Relaxed structures: AlP

In AlP, one Al atom in 18 was replaced by Ga, Ge or Sn. All runs used one cell of 36 atoms, in which the atoms and the lattice relaxed.

Ga substituting for Al in AlP (P63mc), 1 in 18, relaxed in PBEsol (VASP):
{"group": "R3m", "cell": {"a": 11.587, "c": 19.001}, "sites": [["Al", "3a", 0, 0, 0.2222], ["Al", "3a", 0, 0, 0.8889], ["Al", "9b", 0.222, 0.111, 0.3889], ["Al", "9b", 0.2222, 0.4444, 0.3888], ["Al", "9b", 0.2222, 0.1111, 0.0555], ["Al", "18c", 0.0001, 0.3332, 0.5555], ["Ga", "3a", 0, 0, 0.556], ["P", "3a", 0, 0, 0.0139], ["P", "3a", 0, 0, 0.3472], ["P", "3a", 0, 0, 0.6806], ["P", "9b", 0.2215, 0.1108, 0.514], ["P", "9b", 0.2221, 0.1111, 0.8471], ["P", "9b", 0.2222, 0.1111, 0.1805], ["P", "18c", 0, 0.3334, 0.6805]]}

Ge substituting for Al in AlP (P63mc), 1 in 18, relaxed in PBEsol (VASP):
{"group": "R3m", "cell": {"a": 11.625, "c": 18.91}, "sites": [["Al", "3a", 0, 0, 0.2211], ["Al", "3a", 0, 0, 0.5566], ["Al", "9b", 0.2214, 0.1107, 0.3891], ["Al", "9b", 0.2217, 0.4433, 0.7209], ["Al", "9b", 0.2219, 0.4437, 0.3887], ["Al", "18c", 0.0008, 0.3325, 0.2223], ["Ge", "3a", 0, 0, 0.8871], ["P", "3a", 0, 0, 0.014], ["P", "3a", 0, 0, 0.3468], ["P", "3a", 0, 0, 0.6823], ["P", "9b", 0.2202, 0.4404, 0.5146], ["P", "9b", 0.2215, 0.1107, 0.5144], ["P", "9b", 0.2221, 0.1111, 0.1799], ["P", "18c", 0, 0.3327, 0.3476]]}
